Relaxed structures: Pb2ZrNbO6

The crystal structure of Pb2ZrNbO6 was changed from P4/mmm to Pmmm, R3m or P4mm. The composition was held, and the atoms and the lattice relaxed within each structure's symmetry.

Pb2ZrNbO6 (P4mm), unstable to distortion according to a learned potential, relaxed in r2SCAN (VASP):
{"group": "P4mm", "cell": {"a": 5.803, "c": 4.223}, "sites": [["Nb", "1a", 0, 0, 0.5431], ["O", "1a", 0, 0, 0.1077], ["O", "1b", 0.5, 0.5, 0.0953], ["O", "4d", 0.243, 0.243, 0.6352], ["Pb", "2c", 0, 0.5, 0.9918], ["Zr", "1b", 0.5, 0.5, 0.5685]]}
